Relaxed structures: CuCd2GaTe4

One point defect at a time was put into CuCd2GaTe4: Ga-on-Cu antisite; Cd vacancy. The perfect cell has 32 atoms. Its lattice was held, and the atoms relaxed.

A neutral Ga-on-Cu antisite in CuCd2GaTe4 (I-42m), 32-atom cell, relaxed in r2SCAN:
{"group": "I-4m2", "cell": {"a": 8.849, "c": 25.439}, "sites": [["Cd", "16j", 0.2444, 0.2505, 0.3731], ["Cu", "2b", 0, 0, 0.5], ["Cu", "2c", 0, 0.5, 0.25], ["Cu", "2d", 0, 0.5, 0.75], ["Ga", "2a", 0, 0, 0], ["Ga", "4e", 0, 0, 0.2504], ["Ga", "4f", 0, 0.5, 0.0043], ["Te", "8i", 0, 0.2389, 0.4428], ["Te", "8i", 0, 0.2549, 0.9414], ["Te", "8i", 0, 0.2553, 0.1943], ["Te", "8i", 0, 0.2564, 0.6942]]}

A neutral Ga-on-Cu antisite in CuCd2GaTe4 (I-42m), 32-atom cell, relaxed in PBEsol:
{"group": "I-4m2", "cell": {"a": 8.764, "c": 25.231}, "sites": [["Cd", "16j", 0.2448, 0.2505, 0.3731], ["Cu", "2b", 0, 0, 0.5], ["Cu", "2c", 0, 0.5, 0.25], ["Cu", "2d", 0, 0.5, 0.75], ["Ga", "2a", 0, 0, 0], ["Ga", "4e", 0, 0, 0.2504], ["Ga", "4f", 0, 0.5, 0.0051], ["Te", "8i", 0, 0.2367, 0.4425], ["Te", "8i", 0, 0.2556, 0.9411], ["Te", "8i", 0, 0.2573, 0.1942], ["Te", "8i", 0, 0.2584, 0.6941]]}

A neutral Cd vacancy in CuCd2GaTe4 (I-42m), 32-atom cell, relaxed in r2SCAN:
{"group": "I-4", "cell": {"a": 8.849, "c": 25.439}, "sites": [["Cd", "2a", 0, 0, 0], ["Cd", "2b", 0, 0, 0.5], ["Cd", "2c", 0, 0.5, 0.25], ["Cd", "4e", 0, 0, 0.255], ["Cd", "4f", 0, 0.5, 0.0017], ["Cu", "8g", 0.2396, 0.2522, 0.6276], ["Ga", "8g", 0.2414, 0.7497, 0.6283], ["Te", "8g", 0.0028, 0.7487, 0.9312], ["Te", "8g", 0.0034, 0.2714, 0.6865], ["Te", "8g", 0.0037, 0.2467, 0.1817], ["Te", "8g", 0.0055, 0.7524, 0.4293]]}

A neutral Cd vacancy in CuCd2GaTe4 (I-42m), 32-atom cell, relaxed in PBEsol:
{"group": "I-4", "cell": {"a": 8.764, "c": 25.231}, "sites": [["Cd", "2a", 0, 0, 0], ["Cd", "2b", 0, 0, 0.5], ["Cd", "2c", 0, 0.5, 0.25], ["Cd", "4e", 0, 0, 0.2557], ["Cd", "4f", 0, 0.5, 0.0023], ["Cu", "8g", 0.2389, 0.2534, 0.6284], ["Ga", "8g", 0.2407, 0.7492, 0.6286], ["Te", "8g", 0.0047, 0.2764, 0.6883], ["Te", "8g", 0.0055, 0.7482, 0.9313], ["Te", "8g", 0.0062, 0.246, 0.182], ["Te", "8g", 0.0083, 0.7532, 0.4288]]}
